Relaxed structures: La2Ru6InSi3

In La2Ru6InSi3, one La atom in 4 (next to 2 In, 2 La, 12 Ru and 4 Si) was replaced by Sr, Y or Lu. All runs used one cell of 24 atoms, in which the atoms and the lattice relaxed.

La2Ru6InSi3 (Pmm2), relaxed in PBEsol (VASP):
{"group": "Pmm2", "cell": {"a": 3.692, "b": 5.585, "c": 10.092}, "sites": [["In", "1b", 0, 0.5, 0.8448], ["La", "1a", 0, 0, 0.0174], ["La", "1b", 0, 0.5, 0.4896], ["Ru", "1c", 0.5, 0, 0.4986], ["Ru", "1d", 0.5, 0.5, 0.0259], ["Ru", "2h", 0.5, 0.2404, 0.2498], ["Ru", "2h", 0.5, 0.2607, 0.717], ["Si", "1a", 0, 0, 0.3401], ["Si", "1a", 0, 0, 0.6711], ["Si", "1b", 0, 0.5, 0.179]]}

Sr substituting for La (next to 2 In, 2 La, 12 Ru and 4 Si) in La2Ru6InSi3 (Pmm2), 1 in 4, relaxed in PBEsol (VASP):
{"group": "Fmm2", "cell": {"a": 7.349, "b": 11.204, "c": 20.235}, "sites": [["In", "8c", 0, 0.2424, 0.5764], ["La", "4a", 0, 0, 0.4842], ["La", "8c", 0, 0.2443, 0.7549], ["Ru", "8b", 0.25, 0.25, 0.4843], ["Ru", "8d", 0.2272, 0, 0.7507], ["Ru", "16e", 0.2306, 0.1185, 0.3748], ["Ru", "16e", 0.2442, 0.1311, 0.1427], ["Si", "4a", 0, 0, 0.1733], ["Si", "4a", 0, 0, 0.3178], ["Si", "4a", 0, 0, 0.6585], ["Si", "4a", 0, 0, 0.841], ["Si", "8c", 0, 0.233, 0.9087], ["Sr", "4a", 0, 0, 0.0052]]}

Y substituting for La (next to 2 In, 2 La, 12 Ru and 4 Si) in La2Ru6InSi3 (Pmm2), 1 in 4, relaxed in PBEsol (VASP):
{"group": "Fmm2", "cell": {"a": 7.382, "b": 11.145, "c": 19.967}, "sites": [["In", "8c", 0, 0.2329, 0.0762], ["La", "4a", 0, 0, 0.5081], ["La", "8c", 0, 0.2425, 0.2532], ["Ru", "8b", 0.25, 0.25, 0.4861], ["Ru", "8d", 0.2248, 0, 0.2509], ["Ru", "16e", 0.2299, 0.1182, 0.8765], ["Ru", "16e", 0.2374, 0.1286, 0.6392], ["Si", "4a", 0, 0, 0.1572], ["Si", "4a", 0, 0, 0.343], ["Si", "4a", 0, 0, 0.6775], ["Si", "4a", 0, 0, 0.8184], ["Si", "8c", 0, 0.2337, 0.4094], ["Y", "4a", 0, 0, 0.9815]]}

Lu substituting for La (next to 2 In, 2 La, 12 Ru and 4 Si) in La2Ru6InSi3 (Pmm2), 1 in 4, relaxed in PBEsol (VASP):
{"group": "Fmm2", "cell": {"a": 7.356, "b": 11.105, "c": 20.054}, "sites": [["In", "8c", 0, 0.2263, 0.0754], ["La", "4a", 0, 0, 0.5106], ["La", "8c", 0, 0.2416, 0.2532], ["Lu", "4a", 0, 0, 0.9747], ["Ru", "8b", 0.25, 0.25, 0.4861], ["Ru", "8d", 0.2226, 0, 0.2514], ["Ru", "16e", 0.228, 0.1184, 0.8765], ["Ru", "16e", 0.2335, 0.1292, 0.6396], ["Si", "4a", 0, 0, 0.1573], ["Si", "4a", 0, 0, 0.3443], ["Si", "4a", 0, 0, 0.6801], ["Si", "4a", 0, 0, 0.8173], ["Si", "8c", 0, 0.2317, 0.4095]]}
